Relaxed structures: ScPb2PS6

Hydrostatic pressure was applied to ScPb2PS6. The atoms and the lattice relaxed at each pressure.

ScPb2PS6 (Fm-3m), at 2 GPa, relaxed in PBEsol (GPAW):
{"group": "Fm-3m", "cell": {"a": 9.277}, "sites": [["P", "4b", 0, 0, 0.5], ["Pb", "8c", 0.25, 0.25, 0.25], ["S", "24e", 0, 0, 0.2627], ["Sc", "4a", 0, 0, 0]]}

ScPb2PS6 (Fm-3m), at 4 GPa, relaxed in PBEsol (GPAW):
{"group": "Fm-3m", "cell": {"a": 9.207}, "sites": [["P", "4b", 0, 0, 0.5], ["Pb", "8c", 0.25, 0.25, 0.25], ["S", "24e", 0, 0, 0.2626], ["Sc", "4a", 0, 0, 0]]}

ScPb2PS6 (Fm-3m), at 8 GPa, relaxed in PBEsol (GPAW):
{"group": "Fm-3m", "cell": {"a": 9.088}, "sites": [["P", "4b", 0, 0, 0.5], ["Pb", "8c", 0.25, 0.25, 0.25], ["S", "24e", 0, 0, 0.2625], ["Sc", "4a", 0, 0, 0]]}
